Ti3Mo3C4Si2 (P-3m1)

The starting structure is that of Ta3AlC2 (P6_3/mmc), with Ta replaced by equal parts of Ti and Mo and Al replaced by Si in one ordered arrangement.

We optimised the atoms and lattice with plane-wave PBE in VASP, keeping the symmetry. For comparison we relaxed it with the machine-learned potential SevenNet-l3i5.

Computing times, on virtual CPUs of a shared server
Method | k-points | One run
PBE (VASP) | 12×12×2 | 2.9 min on 2 CPUs
r2SCAN+rVV10 (VASP) | 12×12×2 | 8.3 min on 4 CPUs
SevenNet-l3i5 | n/a | 1.2 s on 1 CPU
One run is the wall time to compute the 12-atom cell from scratch, at fixed geometry with those k-points, plus any analysis of its bands, orbitals and charges, which differs between methods.

The density of states is a broadened average over interpolated bands, and can be 20% or more from the value at the Fermi level itself. The formation energy's elemental references include diamond-cubic C.

The crystal is trigonal (P-3m1). Its primitive cell in fractional coordinates:
a, b, c = 3.066, 3.066, 17.614 Å; α, β, γ = 90°, 90°, 120°
C 0.6667 0.3333 0.4278
C 0.6667 0.3333 0.0733
C 0.3333 0.6667 0.5722
C 0.3333 0.6667 0.9267
Si 0 0 0.2512
Si 0 0 0.7488
Ti 0.3333 0.6667 0.1366
Ti 0.6667 0.3333 0.8634
Ti 0 0 0.5
Mo 0.6667 0.3333 0.6399
Mo 0.3333 0.6667 0.3601
Mo 0 0 0

At 0 K, SevenNet-l3i5 finds it unstable, with imaginary vibration in a supercell of 48 atoms (down to 121i cm⁻¹).

Property | Method and value
Formation energy (eV/atom) | PBE gives −0.536, SevenNet-l3i5 gives −0.529
Volume per atom (Å³) | PBE gives 11.95, SevenNet-l3i5 gives 12.06
Bulk modulus (GPa) | SevenNet-l3i5 gives 195
Density of states within 0.4 eV of E_F (states/eV per atom) | PBE gives 0.53

It has no band gap in PBE, and the states at the Fermi level are mainly Mo d and Ti d.